Relaxed structures: Ge2H6O2S

A uniaxial stress strained Ge2H6O2S along [010]. Positive strain is tensile. The atoms and the rest of the lattice relaxed, so that the only stress is the imposed one.

Ge2H6O2S (Cmcm), relaxed in rVV10 (our DFT code):
{"group": "Cmcm", "cell": {"a": 7.563, "b": 9.436, "c": 8.424}, "sites": [["Ge", "8f", 0, 0.2917, 0.0298], ["H", "8f", 0, 0.1967, 0.6178], ["H", "16h", 0.1685, 0.3796, 0.055], ["O", "8g", 0.1683, 0.0526, 0.25], ["S", "4c", 0, 0.1354, 0.25]]}

Ge2H6O2S (Cmcm), relaxed in r2SCAN+D3(BJ) (our DFT code):
{"group": "Cmcm", "cell": {"a": 7.664, "b": 9.445, "c": 8.448}, "sites": [["Ge", "8f", 0, 0.2897, 0.034], ["H", "8f", 0, 0.1938, 0.6095], ["H", "16h", 0.1642, 0.3768, 0.0556], ["O", "8g", 0.1636, 0.0571, 0.25], ["S", "4c", 0, 0.1381, 0.25]]}

Ge2H6O2S (Cmcm), -0.75% uniaxial strain along [010], relaxed in HSE06+D3 (VASP):
{"group": "Cmcm", "cell": {"a": 7.836, "b": 9.436, "c": 8.569}, "sites": [["Ge", "8f", 0, 0.2868, 0.0359], ["H", "8f", 0, 0.1891, 0.6043], ["H", "16h", 0.1609, 0.3745, 0.0557], ["O", "8g", 0.1584, 0.0568, 0.25], ["S", "4c", 0, 0.1372, 0.25]]}

Ge2H6O2S (Cmcm), -0.75% uniaxial strain along [010], relaxed in rVV10 (our DFT code):
{"group": "Cmcm", "cell": {"a": 7.586, "b": 9.365, "c": 8.44}, "sites": [["Ge", "8f", 0, 0.291, 0.03], ["H", "8f", 0, 0.195, 0.617], ["H", "16h", 0.168, 0.3795, 0.055], ["O", "8g", 0.1678, 0.0507, 0.25], ["S", "4c", 0, 0.134, 0.25]]}

Ge2H6O2S (Cmcm), -0.75% uniaxial strain along [010], relaxed in r2SCAN+D3(BJ) (our DFT code):
{"group": "Cmcm", "cell": {"a": 7.682, "b": 9.378, "c": 8.463}, "sites": [["Ge", "8f", 0, 0.2891, 0.0344], ["H", "8f", 0, 0.1926, 0.6089], ["H", "16h", 0.1639, 0.3769, 0.056], ["O", "8g", 0.1632, 0.055, 0.25], ["S", "4c", 0, 0.1367, 0.25]]}

Ge2H6O2S (Cmcm), -1.5% uniaxial strain along [010], relaxed in HSE06+D3 (VASP):
{"group": "Cmcm", "cell": {"a": 7.82, "b": 9.364, "c": 8.582}, "sites": [["Ge", "8f", 0, 0.287, 0.0363], ["H", "8f", 0, 0.1887, 0.6038], ["H", "16h", 0.1613, 0.3752, 0.0564], ["O", "8g", 0.1588, 0.0553, 0.25], ["S", "4c", 0, 0.1363, 0.25]]}

Ge2H6O2S (Cmcm), -1.5% uniaxial strain along [010], relaxed in rVV10 (our DFT code):
{"group": "Cmcm", "cell": {"a": 7.605, "b": 9.294, "c": 8.463}, "sites": [["Ge", "8f", 0, 0.2909, 0.0304], ["H", "8f", 0, 0.1941, 0.6162], ["H", "16h", 0.1677, 0.3799, 0.0554], ["O", "8g", 0.1674, 0.049, 0.25], ["S", "4c", 0, 0.133, 0.25]]}

Ge2H6O2S (Cmcm), -1.5% uniaxial strain along [010], relaxed in r2SCAN+D3(BJ) (our DFT code):
{"group": "Cmcm", "cell": {"a": 7.696, "b": 9.307, "c": 8.483}, "sites": [["Ge", "8f", 0, 0.2887, 0.0347], ["H", "8f", 0, 0.1913, 0.6081], ["H", "16h", 0.1636, 0.3771, 0.0563], ["O", "8g", 0.1629, 0.0532, 0.25], ["S", "4c", 0, 0.1355, 0.25]]}

Ge2H6O2S (Cmcm), -2.25% uniaxial strain along [010], relaxed in HSE06+D3 (VASP):
{"group": "Cmcm", "cell": {"a": 7.846, "b": 9.293, "c": 8.628}, "sites": [["Ge", "8f", 0, 0.2867, 0.037], ["H", "8f", 0, 0.1871, 0.6019], ["H", "16h", 0.1608, 0.3755, 0.0566], ["O", "8g", 0.1582, 0.0539, 0.25], ["S", "4c", 0, 0.1355, 0.25]]}

Ge2H6O2S (Cmcm), -2.25% uniaxial strain along [010], relaxed in rVV10 (our DFT code):
{"group": "Cmcm", "cell": {"a": 7.618, "b": 9.224, "c": 8.489}, "sites": [["Ge", "8f", 0, 0.2907, 0.0309], ["H", "8f", 0, 0.1931, 0.6152], ["H", "16h", 0.1674, 0.3803, 0.0559], ["O", "8g", 0.1672, 0.0473, 0.25], ["S", "4c", 0, 0.1319, 0.25]]}

Ge2H6O2S (Cmcm), -2.25% uniaxial strain along [010], relaxed in r2SCAN+D3(BJ) (our DFT code):
{"group": "Cmcm", "cell": {"a": 7.71, "b": 9.236, "c": 8.508}, "sites": [["Ge", "8f", 0, 0.2885, 0.0353], ["H", "8f", 0, 0.1903, 0.6071], ["H", "16h", 0.1633, 0.3774, 0.0569], ["O", "8g", 0.1626, 0.0514, 0.25], ["S", "4c", 0, 0.1343, 0.25]]}

Ge2H6O2S (Cmcm), -2.25% uniaxial strain along [010], other dimensions held, relaxed in HSE06+D3 (VASP):
{"group": "Cmcm", "cell": {"a": 7.815, "b": 9.293, "c": 8.529}, "sites": [["Ge", "8f", 0, 0.2876, 0.0356], ["H", "8f", 0, 0.1895, 0.6061], ["H", "16h", 0.1614, 0.3762, 0.0566], ["O", "8g", 0.1588, 0.0538, 0.25], ["S", "4c", 0, 0.1354, 0.25]]}

Ge2H6O2S (Cmcm), -2.25% uniaxial strain along [010], other dimensions held, relaxed in rVV10 (our DFT code):
{"group": "Cmcm", "cell": {"a": 7.564, "b": 9.224, "c": 8.424}, "sites": [["Ge", "8f", 0, 0.2915, 0.03], ["H", "8f", 0, 0.1951, 0.618], ["H", "16h", 0.1686, 0.3809, 0.0563], ["O", "8g", 0.1684, 0.0474, 0.25], ["S", "4c", 0, 0.1321, 0.25]]}

Ge2H6O2S (Cmcm), -2.25% uniaxial strain along [010], other dimensions held, relaxed in r2SCAN+D3(BJ) (our DFT code):
{"group": "Cmcm", "cell": {"a": 7.669, "b": 9.236, "c": 8.443}, "sites": [["Ge", "8f", 0, 0.2891, 0.0342], ["H", "8f", 0, 0.1916, 0.6098], ["H", "16h", 0.1642, 0.3778, 0.0567], ["O", "8g", 0.1635, 0.0514, 0.25], ["S", "4c", 0, 0.1343, 0.25]]}
